Relaxed structures: BeAl2SiN4

In BeAl2SiN4, one Al atom in 16 was replaced by Zn, Cd or Hg. All runs used one cell of 64 atoms, in which the atoms and the lattice relaxed.

Zn substituting for Al in BeAl2SiN4 (I-42m), 1 in 16, spin-polarized, relaxed in r2SCAN:
{"group": "P-4", "cell": {"a": 8.434, "c": 8.491}, "sites": [["Al", "1b", 0, 0, 0.5], ["Al", "1c", 0.5, 0.5, 0], ["Al", "1d", 0.5, 0.5, 0.5], ["Al", "2g", 0, 0.5, 0.4993], ["Al", "2g", 0, 0.5, 0.9998], ["Al", "4h", 0.2488, 0.2491, 0.9995], ["Al", "4h", 0.2506, 0.7494, 0.5002], ["Be", "4h", 0.0003, 0.25, 0.2514], ["Be", "4h", 0.2497, 0.4998, 0.7497], ["N", "4h", 0.1208, 0.371, 0.8668], ["N", "4h", 0.1221, 0.1289, 0.6318], ["N", "4h", 0.1222, 0.6268, 0.6319], ["N", "4h", 0.1282, 0.6218, 0.1328], ["N", "4h", 0.129, 0.8684, 0.8568], ["N", "4h", 0.1292, 0.3796, 0.3676], ["N", "4h", 0.3719, 0.3781, 0.1329], ["N", "4h", 0.3723, 0.6217, 0.3666], ["Si", "4h", 0.0002, 0.7495, 0.7478], ["Si", "4h", 0.2501, 0.5004, 0.2497], ["Zn", "1a", 0, 0, 0]]}

Zn substituting for Al in BeAl2SiN4 (I-42m), 1 in 16, spin-polarized, relaxed in PBEsol:
{"group": "P-4", "cell": {"a": 8.434, "c": 8.507}, "sites": [["Al", "1b", 0, 0, 0.5], ["Al", "1c", 0.5, 0.5, 0], ["Al", "1d", 0.5, 0.5, 0.5], ["Al", "2g", 0, 0.5, 0.4995], ["Al", "2g", 0, 0.5, 0.9998], ["Al", "4h", 0.2485, 0.2488, 0.9995], ["Al", "4h", 0.2505, 0.7494, 0.5003], ["Be", "4h", 0.0001, 0.2501, 0.2514], ["Be", "4h", 0.2496, 0.4998, 0.7498], ["N", "4h", 0.1215, 0.3716, 0.8662], ["N", "4h", 0.1228, 0.6263, 0.6326], ["N", "4h", 0.1228, 0.1283, 0.6323], ["N", "4h", 0.1276, 0.6224, 0.1334], ["N", "4h", 0.1285, 0.379, 0.3671], ["N", "4h", 0.1291, 0.8695, 0.8568], ["N", "4h", 0.3724, 0.3774, 0.1334], ["N", "4h", 0.3728, 0.6223, 0.366], ["Si", "4h", 0.0001, 0.7497, 0.7481], ["Si", "4h", 0.2501, 0.5003, 0.2496], ["Zn", "1a", 0, 0, 0]]}

Cd substituting for Al in BeAl2SiN4 (I-42m), 1 in 16, spin-polarized, relaxed in r2SCAN:
{"group": "P-4", "cell": {"a": 8.466, "c": 8.519}, "sites": [["Al", "1b", 0, 0, 0.5], ["Al", "1c", 0.5, 0.5, 0], ["Al", "1d", 0.5, 0.5, 0.5], ["Al", "2g", 0, 0.5, 0.4978], ["Al", "2g", 0, 0.5, 0.9999], ["Al", "4h", 0.2509, 0.251, 0.4999], ["Al", "4h", 0.2511, 0.2517, 0.0003], ["Be", "4h", 0.0023, 0.2524, 0.2538], ["Be", "4h", 0.2504, 0.4993, 0.7485], ["Cd", "1a", 0, 0, 0], ["N", "4h", 0.1201, 0.3704, 0.8669], ["N", "4h", 0.1213, 0.13, 0.6313], ["N", "4h", 0.1227, 0.6245, 0.6295], ["N", "4h", 0.1287, 0.6217, 0.1326], ["N", "4h", 0.1301, 0.3811, 0.3683], ["N", "4h", 0.1385, 0.8595, 0.847], ["N", "4h", 0.3724, 0.6218, 0.3667], ["N", "4h", 0.3731, 0.3798, 0.1334], ["Si", "4h", 0.0013, 0.7466, 0.7451], ["Si", "4h", 0.2508, 0.5009, 0.2499]]}

Cd substituting for Al in BeAl2SiN4 (I-42m), 1 in 16, spin-polarized, relaxed in PBEsol:
{"group": "P-4", "cell": {"a": 8.464, "c": 8.535}, "sites": [["Al", "1b", 0, 0, 0.5], ["Al", "1c", 0.5, 0.5, 0], ["Al", "1d", 0.5, 0.5, 0.5], ["Al", "2g", 0, 0.5, 0.498], ["Al", "2g", 0, 0.5, 0], ["Al", "4h", 0.2507, 0.2513, 0.0002], ["Al", "4h", 0.251, 0.251, 0.4998], ["Be", "4h", 0.0015, 0.2525, 0.2539], ["Be", "4h", 0.2502, 0.4993, 0.7488], ["Cd", "1a", 0, 0, 0], ["N", "4h", 0.1209, 0.3712, 0.8664], ["N", "4h", 0.1222, 0.1293, 0.6318], ["N", "4h", 0.1232, 0.624, 0.6304], ["N", "4h", 0.1281, 0.6222, 0.1333], ["N", "4h", 0.1295, 0.3805, 0.3678], ["N", "4h", 0.1385, 0.8607, 0.847], ["N", "4h", 0.373, 0.6223, 0.3662], ["N", "4h", 0.3736, 0.3789, 0.1339], ["Si", "4h", 0.0011, 0.7468, 0.7453], ["Si", "4h", 0.2508, 0.5008, 0.2499]]}

Hg substituting for Al in BeAl2SiN4 (I-42m), 1 in 16, spin-polarized, relaxed in r2SCAN:
{"group": "P-4", "cell": {"a": 8.469, "c": 8.528}, "sites": [["Al", "1b", 0, 0, 0.5], ["Al", "1c", 0.5, 0.5, 0], ["Al", "1d", 0.5, 0.5, 0.5], ["Al", "2g", 0, 0.5, 0.4977], ["Al", "2g", 0, 0.5, 0], ["Al", "4h", 0.2509, 0.2515, 0.0001], ["Al", "4h", 0.2511, 0.2512, 0.4997], ["Be", "4h", 0.0019, 0.2532, 0.2547], ["Be", "4h", 0.2506, 0.4994, 0.7485], ["Hg", "1a", 0, 0, 0], ["N", "4h", 0.12, 0.3704, 0.8669], ["N", "4h", 0.1215, 0.1302, 0.6309], ["N", "4h", 0.1226, 0.6242, 0.6293], ["N", "4h", 0.1287, 0.6217, 0.1326], ["N", "4h", 0.1303, 0.3815, 0.3684], ["N", "4h", 0.1404, 0.8583, 0.8441], ["N", "4h", 0.3725, 0.6218, 0.3667], ["N", "4h", 0.373, 0.3798, 0.1332], ["Si", "4h", 0.0008, 0.7461, 0.7443], ["Si", "4h", 0.2509, 0.5009, 0.2498]]}

Hg substituting for Al in BeAl2SiN4 (I-42m), 1 in 16, spin-polarized, relaxed in PBEsol:
{"group": "P-4", "cell": {"a": 8.467, "c": 8.542}, "sites": [["Al", "1b", 0, 0, 0.5], ["Al", "1c", 0.5, 0.5, 0], ["Al", "1d", 0.5, 0.5, 0.5], ["Al", "2g", 0, 0.5, 0], ["Al", "2g", 0, 0.5, 0.4979], ["Al", "4h", 0.2505, 0.2511, 0], ["Al", "4h", 0.2512, 0.2512, 0.4996], ["Be", "4h", 0.0011, 0.2533, 0.2548], ["Be", "4h", 0.2504, 0.4994, 0.7488], ["Hg", "1a", 0, 0, 0], ["N", "4h", 0.1207, 0.3712, 0.8664], ["N", "4h", 0.1223, 0.1294, 0.6315], ["N", "4h", 0.1231, 0.6238, 0.6302], ["N", "4h", 0.128, 0.6222, 0.1333], ["N", "4h", 0.1297, 0.3809, 0.3679], ["N", "4h", 0.1404, 0.8595, 0.8442], ["N", "4h", 0.3731, 0.6223, 0.3661], ["N", "4h", 0.3735, 0.3789, 0.1337], ["Si", "4h", 0.0005, 0.7464, 0.7446], ["Si", "4h", 0.2509, 0.5008, 0.2498]]}
